Relaxed structures: FeNiB2

Films of FeNiB2 with (010) faces were cut to different thicknesses. Each has the bulk's composition, and bare surfaces. Indices refer to the conventional cell of the ordered crystal (P21/m). The in-plane lattice was held at the bulk's, and all atoms relaxed.

FeNiB2 (P21/m), relaxed in PBEsol (GPAW):
{"group": "P2_1/m", "cell": {"a": 3.928, "b": 3.015, "c": 5.229, "beta": 91.46}, "sites": [["B", "2e", 0.1157, 0.75, 0.0359], ["B", "2e", 0.3765, 0.75, 0.5283], ["Fe", "2e", 0.1247, 0.25, 0.3228], ["Ni", "2e", 0.3795, 0.25, 0.8235]]}

The (010) surface of FeNiB2 (P21/m), 4.5 Å film, spin-polarized, relaxed in PBEsol (GPAW):
12
Lattice="5.2302 0.0067 0 -0.1048 3.9269 0 0 0 16.0163" pbc="T T F"
Fe 1.665 0.451 6.578
Ni 4.287 1.547 6.565
B 2.375 2.411 6.552
B 4.923 3.504 6.559
B 0.17 0.521 8.008
B 2.813 1.429 8.008
Ni 0.878 2.455 8.008
Fe 3.436 3.428 8.008
Fe 1.665 0.451 9.438
Ni 4.287 1.547 9.452
B 2.375 2.411 9.464
B 4.923 3.504 9.457

The (010) surface of FeNiB2 (P21/m), 6.0 Å film, spin-polarized, relaxed in PBEsol (GPAW):
16
Lattice="5.2302 0.0067 0 -0.1048 3.9269 0 0 0 17.5244" pbc="T T F"
B 2.37 2.42 6.546
Fe 1.673 0.435 6.577
Ni 4.284 1.533 6.575
B 4.911 3.49 6.56
B 0.173 0.48 8.006
B 2.767 1.46 7.999
Ni 0.87 2.442 8.014
Fe 3.446 3.43 7.997
Fe 1.68 0.504 9.528
Ni 4.256 1.492 9.511
B 2.358 2.474 9.525
B 4.953 3.453 9.518
Ni 0.841 2.401 10.949
Fe 3.453 3.499 10.947
B 0.215 0.444 10.965
B 2.756 1.514 10.978

The (010) surface of FeNiB2 (P21/m), 7.5 Å film, spin-polarized, relaxed in PBEsol (GPAW):
20
Lattice="5.2302 0.0067 0 -0.1048 3.9269 0 0 0 19.0325" pbc="T T F"
B 2.355 2.418 6.547
Fe 1.665 0.437 6.586
Ni 4.291 1.541 6.57
B 4.922 3.5 6.56
B 0.177 0.49 8.014
B 2.768 1.457 7.993
Ni 0.869 2.45 8.033
Fe 3.451 3.433 7.971
Fe 1.689 0.499 9.516
Ni 4.26 1.499 9.516
B 2.413 2.449 9.516
B 4.943 3.49 9.516
B 0.177 0.49 11.019
B 2.768 1.457 11.04
Ni 0.869 2.45 11
Fe 3.451 3.433 11.062
Fe 1.665 0.437 12.447
Ni 4.291 1.541 12.463
B 2.355 2.418 12.486
B 4.922 3.5 12.472

The (010) surface of FeNiB2 (P21/m), 9.0 Å film, spin-polarized, relaxed in PBEsol (GPAW):
24
Lattice="5.2302 0.0067 0 -0.1048 3.9269 0 0 0 20.5407" pbc="T T F"
Fe 1.669 0.43 6.586
Ni 4.291 1.532 6.571
B 2.365 2.413 6.552
B 4.92 3.49 6.563
B 0.171 0.481 8.014
B 2.773 1.45 7.998
Ni 0.868 2.441 8.025
Fe 3.452 3.424 7.981
Fe 1.685 0.49 9.507
Ni 4.268 1.494 9.524
B 2.407 2.445 9.514
B 4.947 3.479 9.521
B 0.178 0.454 11.02
B 2.719 1.488 11.027
Ni 0.858 2.44 11.017
Fe 3.441 3.444 11.033
Ni 4.257 1.493 12.515
B 2.352 2.484 12.543
B 4.954 3.452 12.526
Fe 1.673 0.509 12.56
B 0.206 0.443 13.978
B 2.761 1.52 13.989
Ni 0.834 2.402 13.97
Fe 3.456 3.503 13.954
